Relaxed structures: TiGeTe6

Sheets with different numbers of (100) layers were taken from layered TiGeTe6, stacked as in the bulk. Each sheet stands free in vacuum, and its atoms and in-plane lattice relaxed.

TiGeTe6 (C2/m), relaxed in rVV10:
{"group": "C2/m", "cell": {"a": 14.314, "b": 3.98, "c": 17.933, "beta": 105.09}, "sites": [["Ge", "4i", 0.2193, 0, 0.4064], ["Te", "4i", 0.0854, 0.5, 0.2542], ["Te", "4i", 0.0891, 0, 0.1152], ["Te", "4i", 0.1212, 0.5, 0.4632], ["Te", "4i", 0.1254, 0, 0.6542], ["Te", "4i", 0.1553, 0.5, 0.0168], ["Te", "4i", 0.1796, 0, 0.8198], ["Ti", "4i", 0.2372, 0, 0.2591]]}

A sheet of TiGeTe6 (C2/m), 1 layer, relaxed in r2SCAN+D3(BJ):
16
Lattice="17.6538 0 0 0 3.9171 0 0 0 17.5517" pbc="T T F"
Te 15.929 0 6.502
Te 13.458 1.959 6.485
Te 6.544 0 7.117
Te 9.913 1.959 7.055
Te 0.221 1.959 7.364
Te 3.852 0 7.885
Ge 11.28 0 8.346
Ti 13.932 0 8.538
Ti 5.563 1.959 9.014
Ge 8.215 1.959 9.205
Te 15.643 1.959 9.667
Te 1.62 0 10.188
Te 12.951 1.959 10.435
Te 9.582 0 10.497
Te 3.566 1.959 11.05
Te 6.038 0 11.067

A sheet of TiGeTe6 (C2/m), 1 layer, relaxed in rVV10:
16
Lattice="17.9 0 0 0 3.9771 0 0 0 17.5517" pbc="T T F"
Te 16.192 0 6.527
Te 13.666 1.989 6.504
Te 10.056 1.989 6.997
Te 6.639 0 7.06
Te 0.283 1.989 7.414
Te 3.891 0 7.807
Ge 11.441 0 8.341
Ti 14.152 0 8.585
Ti 5.615 1.989 8.967
Ge 8.326 1.989 9.211
Te 15.876 1.989 9.744
Te 1.584 0 10.137
Te 13.128 1.989 10.491
Te 9.711 0 10.555
Te 6.101 0 11.048
Te 3.576 1.989 11.025

A sheet of TiGeTe6 (C2/m), 2 layers, relaxed in r2SCAN+D3(BJ):
32
Lattice="17.6541 0 0 0 3.9174 0 0 0 24.4633" pbc="T T F"
Te 15.932 0 6.534
Te 13.467 1.959 6.517
Te 6.578 0 7.09
Te 9.939 1.959 7.059
Te 0.227 1.959 7.398
Te 3.876 0 7.833
Ge 11.289 0 8.367
Ti 13.941 0 8.571
Ti 5.573 1.959 8.976
Ge 8.219 1.959 9.191
Te 15.652 1.959 9.694
Te 1.626 0 10.109
Te 9.571 0 10.497
Te 12.96 1.959 10.469
Te 6.028 0 11.036
Te 3.569 1.959 10.99
Te 15.309 0 13.427
Te 0.114 1.959 13.473
Te 11.767 0 13.967
Te 8.378 1.959 13.995
Te 2.057 0 14.355
Te 5.685 1.959 14.769
Ge 13.118 1.959 15.273
Ti 15.764 1.959 15.488
Ti 7.396 0 15.892
Ge 10.048 0 16.096
Te 17.462 0 16.631
Te 3.457 1.959 17.065
Te 14.759 0 17.373
Te 11.398 1.959 17.404
Te 5.406 0 17.929
Te 7.871 1.959 17.946

A sheet of TiGeTe6 (C2/m), 2 layers, relaxed in rVV10:
32
Lattice="17.9254 0 0 0 3.9814 0 0 0 24.4633" pbc="T T F"
Te 16.201 0 6.525
Te 13.682 1.991 6.51
Te 6.663 0 7.035
Te 10.084 1.991 6.988
Te 0.272 1.991 7.411
Te 3.907 0 7.774
Ge 11.458 0 8.345
Ti 14.174 0 8.59
Ti 5.627 1.991 8.934
Ge 8.335 1.991 9.186
Te 15.905 1.991 9.737
Te 1.595 0 10.091
Te 9.71 0 10.543
Te 13.156 1.991 10.505
Te 6.104 0 11.024
Te 3.592 1.991 10.986
Te 15.561 0 13.44
Te 0.148 1.991 13.478
Te 11.955 0 13.92
Te 8.509 1.991 13.958
Te 2.145 0 14.372
Te 5.76 1.991 14.726
Ge 13.33 1.991 15.278
Ti 16.039 1.991 15.529
Ti 7.491 0 15.873
Ge 10.207 0 16.118
Te 17.758 0 16.69
Te 3.467 1.991 17.053
Te 15.002 0 17.429
Te 11.582 1.991 17.475
Te 5.464 0 17.938
Te 7.983 1.991 17.953
